Relaxed structures from a DFT study of B on Ga's site in GaSb (F-43m)

They can include metastable forms and reference structures, such as a clean host or a free molecule. Learned potentials proposed many of the starting structures, and made any amorphous part.

A periodic cell (BGa26Sb27), relaxed in r2SCAN+rVV10 with forces of up to 0.18 eV/Å left:
54
Lattice="9.157 0 -9.157 0 9.157 -9.157 9.157 9.157 0" pbc="T T T"
Sb 10.506 10.515 -16.965
Sb 16.928 16.94 -16.927
Sb 13.731 13.732 -16.799
Ga 9.152 6.145 -15.293
Ga 12.163 9.174 -15.308
Ga 15.255 12.218 -15.256
Ga 12.216 15.257 -15.255
Sb 10.686 7.637 -13.738
Sb 7.634 10.688 -13.73
Sb 13.736 10.675 -13.734
Sb 10.674 13.732 -13.738
Sb 16.796 13.732 -13.731
Sb 13.735 16.801 -13.735
Ga 12.21 6.112 -12.21
Ga 9.16 9.157 -12.206
Ga 15.307 9.172 -12.163
Ga 12.216 12.217 -12.214
Ga 9.168 15.301 -12.171
Ga 15.255 15.258 -12.215
Sb 10.684 4.583 -10.684
Sb 7.629 7.628 -10.685
Sb 13.739 7.635 -10.684
Sb 4.584 10.687 -10.677
Sb 10.686 10.689 -10.686
Sb 7.635 13.74 -10.68
Sb 13.741 13.732 -10.673
Sb 16.958 10.523 -10.51
Sb 10.549 16.94 -10.536
Ga 3.022 6.144 -9.156
Ga 9.157 6.106 -9.156
Ga 15.296 6.143 -9.151
Ga 6.11 9.157 -9.153
Ga 12.205 9.155 -9.159
Ga 9.158 12.209 -9.155
B 9.151 18.26 -9.163
Ga 6.154 3.005 -9.149
Sb 7.63 4.583 -7.628
Sb 4.578 7.638 -7.626
Sb 10.685 7.627 -7.627
Sb 7.629 10.689 -7.625
Sb 13.728 10.686 -7.633
Sb 10.681 13.741 -7.63
Ga 9.153 3.006 -6.155
Ga 6.143 0.016 -6.144
Ga 3.053 3.06 -6.104
Ga 6.105 6.112 -6.101
Ga 9.155 9.155 -6.105
Sb 4.58 4.583 -4.577
Sb 7.631 7.633 -4.571
Sb 10.681 10.687 -4.583
Ga 3.015 0.016 -3.012
Ga 0.005 3.006 -3.002
Ga 6.106 3.059 -3.049
Ga 2.999 3.004 -0.003

A periodic cell (BGa26Sb27, charge -2), relaxed in r2SCAN+rVV10 with forces of up to 0.21 eV/Å left:
54
Lattice="9.157 0 -9.157 0 9.157 -9.157 9.157 9.157 0" pbc="T T T"
Ga 15.288 15.302 -18.296
Sb 10.471 10.485 -17.003
Sb 16.94 16.945 -16.926
Sb 13.714 13.717 -16.806
Ga 18.261 15.282 -15.317
Ga 15.281 18.264 -15.324
Ga 15.245 12.22 -15.249
Ga 12.224 15.252 -15.245
Sb 10.662 7.626 -13.76
Sb 7.611 10.678 -13.754
Sb 13.718 10.656 -13.751
Sb 10.666 13.719 -13.751
Sb 16.8 13.725 -13.709
Sb 13.75 16.796 -13.723
Ga 12.181 6.107 -12.227
Ga 9.154 9.168 -12.222
Ga 15.301 9.167 -12.166
Ga 18.28 12.134 -12.161
Ga 12.224 12.222 -12.221
Ga 9.178 15.304 -12.176
Ga 15.253 15.25 -12.219
Ga 12.148 18.261 -12.185
Sb 10.67 4.574 -10.693
Sb 7.634 7.634 -10.687
Sb 13.725 7.627 -10.686
Sb 4.569 10.674 -10.707
Sb 10.689 10.698 -10.687
Sb 7.615 13.743 -10.699
Sb 13.766 13.726 -10.668
Sb 16.974 10.495 -10.49
Sb 10.55 16.946 -10.522
Ga 9.158 6.107 -9.155
Ga 6.099 9.165 -9.164
Ga 12.212 9.17 -9.152
Ga 15.304 12.132 -9.184
Ga 9.147 12.222 -9.165
Ga 12.156 15.281 -9.207
B 9.109 18.209 -9.199
Sb 4.56 7.626 -7.654
Sb 7.619 4.576 -7.643
Sb 10.693 7.633 -7.616
Sb 7.627 10.696 -7.622
Sb 13.746 10.696 -7.614
Sb 10.681 13.753 -7.632
Ga 9.136 2.982 -6.178
Ga 2.974 9.154 -6.187
Ga 6.086 6.107 -6.13
Ga 9.158 9.168 -6.096
Ga 12.182 12.211 -6.121
Sb 4.563 4.587 -4.592
Sb 7.624 7.625 -4.583
Sb 10.693 10.693 -4.558
Ga 6.085 3.046 -3.076
Ga 2.981 2.975 -0.028

A periodic cell (BGa26Sb27, charge -2, net moment 2 μB), relaxed in r2SCAN+rVV10 with forces of up to 0.24 eV/Å left:
54
Lattice="9.157 0 -9.157 0 9.157 -9.157 9.157 9.157 0" pbc="T T T"
Ga 15.31 15.305 -18.276
Sb 10.501 10.506 -16.973
Sb 16.932 16.98 -16.945
Sb 13.721 13.725 -16.8
Ga 12.16 9.17 -15.313
Ga 18.27 15.307 -15.322
Ga 15.301 18.269 -15.307
Ga 15.254 12.22 -15.248
Ga 12.232 15.253 -15.237
Sb 10.672 7.634 -13.75
Sb 7.615 10.689 -13.752
Sb 13.743 10.666 -13.725
Sb 10.672 13.727 -13.744
Sb 16.805 13.734 -13.718
Sb 13.739 16.819 -13.732
Ga 12.205 6.122 -12.211
Ga 9.151 9.17 -12.22
Ga 12.224 12.223 -12.212
Ga 9.195 15.306 -12.156
Ga 15.246 15.254 -12.226
Ga 12.167 18.267 -12.166
Ga 15.325 9.175 -12.143
Sb 10.685 4.582 -10.686
Sb 7.628 7.633 -10.689
Sb 13.746 7.633 -10.672
Sb 4.569 10.689 -10.702
Sb 10.686 10.693 -10.686
Sb 13.758 13.736 -10.663
Sb 7.627 13.751 -10.685
Sb 16.988 10.513 -10.479
Sb 10.529 16.981 -10.533
Ga 9.16 6.109 -9.154
Ga 6.097 9.168 -9.164
Ga 15.308 12.139 -9.156
Ga 2.999 12.15 -9.159
Ga 9.157 12.219 -9.154
Ga 12.149 15.306 -9.199
B 9.149 18.241 -9.164
Ga 12.214 9.167 -9.149
Sb 7.628 4.583 -7.63
Sb 4.566 7.634 -7.643
Sb 10.696 7.626 -7.616
Sb 7.627 10.691 -7.624
Sb 13.742 10.69 -7.61
Sb 10.687 13.759 -7.625
Ga 9.16 2.999 -6.161
Ga 6.103 6.121 -6.109
Ga 9.162 9.165 -6.095
Ga 12.202 12.211 -6.104
Sb 4.576 4.595 -4.581
Sb 7.639 7.63 -4.564
Sb 10.699 10.687 -4.564
Ga 6.107 3.063 -3.055
Ga 9.155 12.141 -3.002

A periodic cell (BGa26Sb27, charge -1, net moment 1 μB), relaxed in r2SCAN+rVV10 with forces of up to 0.23 eV/Å left:
54
Lattice="9.157 0 -9.157 0 9.157 -9.157 9.157 9.157 0" pbc="T T T"
Ga 15.307 15.311 -18.285
Sb 10.503 10.513 -16.972
Sb 16.946 16.959 -16.917
Sb 13.732 13.732 -16.794
Ga 12.159 9.171 -15.315
Ga 18.292 15.3 -15.298
Ga 15.296 18.296 -15.304
Ga 15.261 12.224 -15.245
Ga 12.228 15.262 -15.241
Sb 10.683 7.635 -13.741
Sb 7.627 10.688 -13.736
Sb 13.738 10.673 -13.731
Sb 10.678 13.733 -13.736
Sb 16.805 13.735 -13.712
Sb 13.749 16.805 -13.721
Ga 9.154 3.002 -12.152
Ga 12.21 6.121 -12.207
Ga 9.161 9.166 -12.21
Ga 12.226 12.225 -12.207
Ga 9.189 15.313 -12.159
Ga 15.259 15.26 -12.211
Ga 12.168 18.295 -12.17
Ga 15.319 9.181 -12.15
Sb 10.687 4.589 -10.681
Sb 7.636 7.636 -10.681
Sb 13.746 7.639 -10.674
Sb 4.583 10.687 -10.689
Sb 10.693 10.695 -10.68
Sb 13.76 13.735 -10.664
Sb 7.635 13.751 -10.68
Sb 16.978 10.52 -10.487
Sb 10.559 16.958 -10.516
Ga 6.157 3 -9.155
Ga 6.107 9.165 -9.154
Ga 9.158 12.218 -9.154
Ga 12.175 15.299 -9.174
B 9.139 18.248 -9.172
Ga 9.163 6.114 -9.149
Ga 12.217 9.168 -9.148
Sb 7.633 4.587 -7.626
Sb 4.578 7.634 -7.63
Sb 10.696 7.636 -7.614
Sb 7.634 10.693 -7.618
Sb 13.743 10.698 -7.614
Sb 10.685 13.752 -7.626
Ga 9.155 3 -6.156
Ga 3.047 3.068 -6.104
Ga 6.109 6.119 -6.101
Ga 9.165 9.168 -6.091
Sb 4.581 4.592 -4.575
Sb 7.64 7.637 -4.563
Sb 10.697 10.698 -4.563
Ga 6.109 3.061 -3.052
Ga 3.002 2.999 -0.008

A periodic cell (BGa63Sb64), relaxed in r2SCAN+rVV10:
128
Lattice="-12.2093 0 12.2093 0 12.2093 12.2093 -12.2093 12.2093 0" pbc="T T T"
B -0.001 -0.001 0.002
Ga -2.996 2.994 0.005
Ga -9.21 9.208 0.001
Ga -0.007 2.995 2.997
Ga -12.207 9.207 2.999
Ga -9.209 12.2 3
Ga -6.107 3.053 3.054
Ga -9.157 6.104 3.053
Ga -3.056 6.106 3.054
Ga -6.103 9.155 3.056
Sb -4.579 4.577 4.578
Sb -7.63 7.628 4.58
Sb -10.684 10.679 4.58
Sb -13.74 13.733 4.578
Ga -9.157 3.053 6.104
Ga -3.055 3.053 6.106
Ga -6.105 6.102 6.104
Ga -9.156 9.155 6.106
Ga -3.052 9.154 6.104
Ga -12.211 12.208 6.103
Ga -9.158 15.259 6.101
Sb -7.631 4.578 7.63
Sb -10.688 7.63 7.629
Sb -4.58 7.628 7.628
Sb -13.736 10.682 7.63
Sb -7.631 10.686 7.63
Sb -16.788 13.73 7.631
Sb -10.685 13.733 7.63
Sb -13.732 16.786 7.631
Ga -12.203 2.995 9.213
Ga -6.104 3.053 9.155
Ga -9.156 6.107 9.154
Ga -3.053 6.103 9.156
Ga -12.212 9.156 9.158
Ga -6.107 9.154 9.155
Ga -0.001 9.207 9.211
Ga -21.424 12.207 9.215
Ga -15.261 12.208 9.159
Ga -9.16 12.209 9.159
Ga -3.001 12.2 9.209
Ga -12.208 15.259 9.159
Ga -6.101 15.259 9.159
Ga -9.157 18.318 9.159
Sb -10.681 4.579 10.68
Sb -13.735 7.628 10.683
Sb -7.63 7.629 10.687
Sb -16.789 10.682 10.683
Sb -10.685 10.68 10.684
Sb -4.582 10.679 10.684
Sb -19.84 13.734 10.678
Sb -13.733 13.731 10.685
Sb -7.631 13.732 10.685
Sb -16.787 16.786 10.687
Sb -10.682 16.787 10.684
Sb -13.735 19.839 10.683
Ga -9.213 2.994 12.202
Ga -12.21 6.101 12.209
Ga -15.261 9.156 12.207
Ga -9.158 9.156 12.212
Ga -3.001 9.207 12.207
Ga -18.316 12.208 12.208
Ga -12.209 12.206 12.211
Ga -6.103 12.209 12.212
Ga -15.26 15.258 12.211
Ga -9.16 15.257 12.21
Ga -18.317 18.309 12.216
Ga -12.209 18.313 12.21
Sb -23.045 13.575 13.583
Sb -13.574 23.044 13.573
Sb -13.739 4.578 13.737
Sb -16.79 7.631 13.731
Sb -10.684 7.627 13.735
Sb -19.837 10.678 13.734
Sb -13.734 10.679 13.735
Sb -7.63 10.682 13.735
Sb -16.788 13.732 13.734
Sb -10.684 13.731 13.737
Sb -4.577 13.734 13.739
Sb -19.872 16.754 13.73
Sb -13.735 16.787 13.735
Sb -7.632 16.786 13.732
Sb -10.682 19.839 13.734
Sb -16.763 19.864 13.729
Ga -2.996 12.207 15.205
Ga -12.207 9.155 15.262
Ga -15.259 12.208 15.26
Ga -9.157 12.207 15.262
Ga -18.318 15.26 15.26
Ga -12.21 15.259 15.261
Ga -21.367 18.307 15.261
Ga -15.261 18.318 15.261
Ga -18.309 21.366 15.261
Sb -13.731 7.627 16.788
Sb -16.787 10.685 16.79
Sb -10.682 10.681 16.789
Sb -19.869 13.729 16.758
Sb -13.734 13.733 16.788
Sb -7.63 13.732 16.789
Sb -22.897 16.754 16.756
Sb -16.788 16.788 16.788
Sb -10.686 16.787 16.787
Sb -19.839 19.839 16.788
Sb -13.729 19.865 16.762
Sb -16.76 22.897 16.759
Ga -18.314 12.217 18.314
Ga -12.207 12.209 18.315
Ga -15.261 15.259 18.319
Ga -24.411 18.308 18.312
Ga -18.314 18.314 18.314
Ga -12.218 18.31 18.317
Ga -21.366 21.365 18.32
Ga -15.262 21.366 18.309
Ga -18.314 24.411 18.314
Sb -13.733 10.679 19.838
Sb -10.679 13.733 19.842
Sb -19.839 16.787 19.84
Sb -16.788 19.839 19.84
Sb -16.759 13.729 19.869
Sb -13.731 16.755 19.872
Sb -22.898 19.864 19.866
Sb -19.868 22.897 19.868
Ga -15.262 18.308 21.367
Ga -18.32 21.366 21.367
Sb -16.756 16.755 22.897
Sb -19.865 19.864 22.899
Sb -13.582 13.573 23.044
Sb -23.056 23.047 23.056
Ga -18.312 18.31 24.412

A periodic cell (BGa26Sb27), relaxed in HSE06:
54
Lattice="9.157 0 -9.157 0 9.157 -9.157 9.157 9.157 0" pbc="T T T"
Sb 10.506 10.515 -16.965
Sb 16.928 16.94 -16.927
Sb 13.731 13.732 -16.799
Ga 9.152 6.145 -15.293
Ga 12.163 9.174 -15.308
Ga 15.255 12.218 -15.256
Ga 12.216 15.257 -15.255
Sb 10.686 7.637 -13.738
Sb 7.634 10.688 -13.73
Sb 13.736 10.675 -13.734
Sb 10.674 13.732 -13.738
Sb 16.796 13.732 -13.731
Sb 13.735 16.801 -13.735
Ga 12.21 6.112 -12.21
Ga 9.16 9.157 -12.206
Ga 15.307 9.172 -12.163
Ga 12.216 12.217 -12.214
Ga 9.168 15.301 -12.171
Ga 15.255 15.258 -12.215
Sb 10.684 4.583 -10.684
Sb 7.629 7.628 -10.685
Sb 13.739 7.635 -10.684
Sb 4.584 10.687 -10.677
Sb 10.686 10.689 -10.686
Sb 7.635 13.74 -10.68
Sb 13.741 13.732 -10.673
Sb 16.958 10.523 -10.51
Sb 10.549 16.94 -10.536
Ga 3.022 6.144 -9.156
Ga 9.157 6.106 -9.156
Ga 15.296 6.143 -9.151
Ga 6.11 9.157 -9.153
Ga 12.205 9.155 -9.159
Ga 9.158 12.209 -9.155
B 9.151 18.26 -9.163
Ga 6.154 3.005 -9.149
Sb 7.63 4.583 -7.628
Sb 4.578 7.638 -7.626
Sb 10.685 7.627 -7.627
Sb 7.629 10.689 -7.625
Sb 13.728 10.686 -7.633
Sb 10.681 13.741 -7.63
Ga 9.153 3.006 -6.155
Ga 6.143 0.016 -6.144
Ga 3.053 3.06 -6.104
Ga 6.105 6.112 -6.101
Ga 9.155 9.155 -6.105
Sb 4.58 4.583 -4.577
Sb 7.631 7.633 -4.571
Sb 10.681 10.687 -4.583
Ga 3.015 0.016 -3.012
Ga 0.005 3.006 -3.002
Ga 6.106 3.059 -3.049
Ga 2.999 3.004 -0.003

A periodic cell (BGa26Sb27, charge -2), relaxed in HSE06:
54
Lattice="9.157 0 -9.157 0 9.157 -9.157 9.157 9.157 0" pbc="T T T"
Ga 15.3 15.308 -18.285
Sb 10.48 10.489 -16.994
Sb 16.948 16.96 -16.923
Sb 13.715 13.72 -16.808
Ga 18.253 15.282 -15.319
Ga 15.277 18.245 -15.327
Ga 15.251 12.22 -15.249
Ga 12.227 15.255 -15.242
Sb 10.656 7.62 -13.759
Sb 7.602 10.671 -13.762
Sb 10.665 13.723 -13.752
Sb 13.721 10.659 -13.747
Sb 16.796 13.728 -13.707
Sb 13.748 16.8 -13.724
Ga 12.186 6.105 -12.224
Ga 9.148 9.166 -12.226
Ga 15.308 9.168 -12.159
Ga 12.223 12.222 -12.216
Ga 9.189 15.309 -12.164
Ga 15.247 15.251 -12.224
Ga 12.146 18.241 -12.189
Sb 10.666 4.575 -10.697
Sb 7.627 7.632 -10.691
Sb 13.727 7.626 -10.684
Sb 4.559 10.669 -10.716
Sb 10.684 10.694 -10.687
Sb 7.613 13.746 -10.7
Sb 13.768 13.729 -10.673
Sb 16.971 10.509 -10.492
Sb 10.552 16.959 -10.515
Ga 9.156 6.107 -9.156
Ga 6.093 9.163 -9.168
Ga 15.297 12.131 -9.187
Ga 9.149 12.225 -9.163
Ga 12.154 15.28 -9.217
Ga 12.215 9.17 -9.148
Sb 4.559 7.619 -7.659
Sb 7.616 4.575 -7.647
Sb 10.691 7.634 -7.619
Sb 7.626 10.692 -7.629
Sb 13.745 10.696 -7.61
Sb 10.68 13.761 -7.633
Ga 9.136 2.981 -6.175
Ga 2.981 9.147 -6.181
Ga 6.09 6.104 -6.126
Ga 9.161 9.168 -6.092
Ga 12.182 12.21 -6.122
Sb 4.564 4.584 -4.592
Sb 7.627 7.624 -4.579
Sb 10.698 10.692 -4.559
Ga 6.089 3.04 -3.073
Ga 9.121 12.131 -3.01
Ga 2.985 2.975 -0.027
B 9.108 9.066 -0.043

A periodic cell (BGa26Sb27, charge -1, net moment 1 μB), relaxed in HSE06:
54
Lattice="9.157 0 -9.157 0 9.157 -9.157 9.157 9.157 0" pbc="T T T"
Ga 15.313 15.313 -18.276
Sb 10.507 10.515 -16.968
Sb 16.945 16.972 -16.917
Sb 13.728 13.735 -16.793
Ga 12.162 9.166 -15.312
Ga 9.155 12.154 -15.307
Ga 18.287 15.304 -15.301
Ga 15.295 18.272 -15.302
Ga 15.262 12.224 -15.248
Ga 12.234 15.265 -15.236
Sb 10.679 7.634 -13.739
Sb 7.616 10.685 -13.745
Sb 13.737 10.676 -13.732
Sb 10.678 13.735 -13.74
Sb 16.804 13.736 -13.713
Sb 13.748 16.812 -13.722
Ga 9.157 3 -12.154
Ga 12.213 6.118 -12.205
Ga 9.156 9.17 -12.213
Ga 15.316 9.175 -12.152
Ga 6.111 12.214 -12.206
Ga 12.223 12.225 -12.206
Ga 9.198 15.314 -12.153
Ga 15.255 15.262 -12.215
Ga 12.171 18.27 -12.172
Sb 10.687 4.589 -10.68
Sb 7.633 7.637 -10.683
Sb 13.745 7.638 -10.668
Sb 4.574 10.684 -10.7
Sb 10.69 10.693 -10.679
Sb 13.759 13.736 -10.665
Sb 7.632 13.756 -10.681
Sb 16.969 10.525 -10.495
Sb 10.558 16.972 -10.52
Ga 6.155 2.998 -9.151
Ga 6.104 9.169 -9.159
Ga 3.008 12.152 -9.163
Ga 9.16 12.222 -9.153
Ga 12.171 15.304 -9.182
B 9.139 18.258 -9.172
Ga 9.165 6.115 -9.148
Ga 12.22 9.171 -9.142
Sb 7.634 4.588 -7.625
Sb 4.578 7.634 -7.635
Sb 10.697 7.637 -7.614
Sb 7.635 10.693 -7.622
Sb 13.748 10.694 -7.606
Sb 10.688 13.756 -7.625
Ga 3.048 3.063 -6.102
Ga 6.11 6.117 -6.099
Ga 9.17 9.17 -6.089
Sb 4.582 4.59 -4.575
Sb 7.645 7.636 -4.564
Sb 10.704 10.692 -4.558

A periodic cell (BGa26Sb27), relaxed in DD-RSH-CAM:
54
Lattice="9.157 0 -9.157 0 9.157 -9.157 9.157 9.157 0" pbc="T T T"
Sb 10.506 10.515 -16.965
Sb 16.928 16.94 -16.927
Sb 13.731 13.732 -16.799
Ga 9.152 6.145 -15.293
Ga 12.163 9.174 -15.308
Ga 15.255 12.218 -15.256
Ga 12.216 15.257 -15.255
Sb 10.686 7.637 -13.738
Sb 7.634 10.688 -13.73
Sb 13.736 10.675 -13.734
Sb 10.674 13.732 -13.738
Sb 16.796 13.732 -13.731
Sb 13.735 16.801 -13.735
Ga 12.21 6.112 -12.21
Ga 9.16 9.157 -12.206
Ga 15.307 9.172 -12.163
Ga 12.216 12.217 -12.214
Ga 9.168 15.301 -12.171
Ga 15.255 15.258 -12.215
Sb 10.684 4.583 -10.684
Sb 7.629 7.628 -10.685
Sb 13.739 7.635 -10.684
Sb 4.584 10.687 -10.677
Sb 10.686 10.689 -10.686
Sb 7.635 13.74 -10.68
Sb 13.741 13.732 -10.673
Sb 16.958 10.523 -10.51
Sb 10.549 16.94 -10.536
Ga 3.022 6.144 -9.156
Ga 9.157 6.106 -9.156
Ga 15.296 6.143 -9.151
Ga 6.11 9.157 -9.153
Ga 12.205 9.155 -9.159
Ga 9.158 12.209 -9.155
B 9.151 18.26 -9.163
Ga 6.154 3.005 -9.149
Sb 7.63 4.583 -7.628
Sb 4.578 7.638 -7.626
Sb 10.685 7.627 -7.627
Sb 7.629 10.689 -7.625
Sb 13.728 10.686 -7.633
Sb 10.681 13.741 -7.63
Ga 9.153 3.006 -6.155
Ga 6.143 0.016 -6.144
Ga 3.053 3.06 -6.104
Ga 6.105 6.112 -6.101
Ga 9.155 9.155 -6.105
Sb 4.58 4.583 -4.577
Sb 7.631 7.633 -4.571
Sb 10.681 10.687 -4.583
Ga 3.015 0.016 -3.012
Ga 0.005 3.006 -3.002
Ga 6.106 3.059 -3.049
Ga 2.999 3.004 -0.003

A periodic cell (BGa26Sb27, charge -2), relaxed in DD-RSH-CAM:
54
Lattice="9.157 0 -9.157 0 9.157 -9.157 9.157 9.157 0" pbc="T T T"
Ga 15.302 15.31 -18.277
Sb 10.472 10.484 -17.003
Sb 16.946 16.966 -16.922
Sb 13.712 13.717 -16.813
Ga 18.246 15.285 -15.318
Ga 15.278 18.241 -15.323
Ga 15.248 12.221 -15.248
Ga 12.228 15.251 -15.242
Sb 10.656 7.621 -13.763
Sb 7.604 10.672 -13.765
Sb 10.659 13.72 -13.755
Sb 13.719 10.653 -13.749
Sb 16.797 13.724 -13.706
Sb 13.746 16.799 -13.726
Ga 12.184 6.108 -12.222
Ga 9.15 9.167 -12.226
Ga 15.312 9.177 -12.155
Ga 18.274 12.13 -12.161
Ga 12.225 12.224 -12.219
Ga 9.197 15.311 -12.162
Ga 15.248 15.252 -12.223
Ga 12.149 18.236 -12.187
Sb 10.666 4.573 -10.696
Sb 7.628 7.632 -10.691
Sb 13.732 7.626 -10.684
Sb 4.556 10.669 -10.714
Sb 10.685 10.696 -10.688
Sb 13.77 13.726 -10.672
Sb 7.611 13.751 -10.702
Sb 16.977 10.506 -10.485
Sb 10.553 16.965 -10.516
Ga 9.158 6.107 -9.155
Ga 6.093 9.164 -9.167
Ga 12.216 9.169 -9.151
Ga 15.303 12.13 -9.191
Ga 9.146 12.226 -9.166
Ga 12.155 15.283 -9.225
B 9.108 18.216 -9.201
Sb 4.556 7.619 -7.659
Sb 7.617 4.574 -7.646
Sb 10.693 7.633 -7.617
Sb 7.625 10.694 -7.628
Sb 13.746 10.695 -7.612
Sb 10.678 13.763 -7.636
Ga 9.143 2.976 -6.18
Ga 2.975 9.155 -6.187
Ga 6.091 6.106 -6.127
Ga 9.158 9.166 -6.092
Ga 12.184 12.212 -6.119
Sb 4.565 4.587 -4.59
Sb 7.626 7.623 -4.575
Sb 10.695 10.69 -4.557
Ga 6.09 3.037 -3.072
Ga 2.98 2.97 -0.021

A periodic cell (BGa26Sb27, charge -1, net moment 1 μB), relaxed in DD-RSH-CAM:
54
Lattice="9.157 0 -9.157 0 9.157 -9.157 9.157 9.157 0" pbc="T T T"
Ga 15.314 15.315 -18.27
Sb 10.5 10.511 -16.975
Sb 16.943 16.977 -16.917
Sb 13.727 13.733 -16.797
Ga 12.158 9.173 -15.316
Ga 9.161 12.15 -15.312
Ga 18.281 15.307 -15.301
Ga 15.296 18.271 -15.3
Ga 15.26 12.225 -15.247
Ga 12.233 15.262 -15.236
Sb 10.679 7.635 -13.742
Sb 7.618 10.686 -13.746
Sb 13.737 10.672 -13.733
Sb 10.674 13.733 -13.742
Sb 16.806 13.734 -13.713
Sb 13.747 16.811 -13.723
Ga 12.213 6.12 -12.204
Ga 9.157 9.17 -12.214
Ga 6.111 12.213 -12.206
Ga 12.225 12.226 -12.208
Ga 9.204 15.316 -12.152
Ga 15.255 15.262 -12.214
Ga 12.173 18.269 -12.17
Ga 9.152 2.998 -12.149
Ga 15.32 9.182 -12.148
Sb 10.688 4.588 -10.68
Sb 7.633 7.637 -10.683
Sb 13.749 7.638 -10.669
Sb 4.574 10.685 -10.697
Sb 10.691 10.695 -10.68
Sb 13.76 13.734 -10.663
Sb 7.631 13.759 -10.682
Sb 16.976 10.522 -10.488
Sb 10.559 16.977 -10.52
Ga 6.159 2.996 -9.156
Ga 6.104 9.168 -9.157
Ga 3.004 12.149 -9.158
Ga 9.158 12.223 -9.154
Ga 12.172 15.306 -9.188
B 9.139 18.252 -9.172
Ga 9.165 6.114 -9.148
Ga 12.221 9.169 -9.143
Sb 7.634 4.587 -7.625
Sb 4.575 7.634 -7.634
Sb 10.698 7.637 -7.613
Sb 7.634 10.694 -7.621
Sb 13.749 10.694 -7.608
Sb 10.687 13.759 -7.626
Ga 3.049 3.063 -6.101
Ga 6.111 6.119 -6.099
Ga 9.168 9.169 -6.088
Sb 4.582 4.591 -4.574
Sb 7.644 7.636 -4.559
Sb 10.702 10.692 -4.557
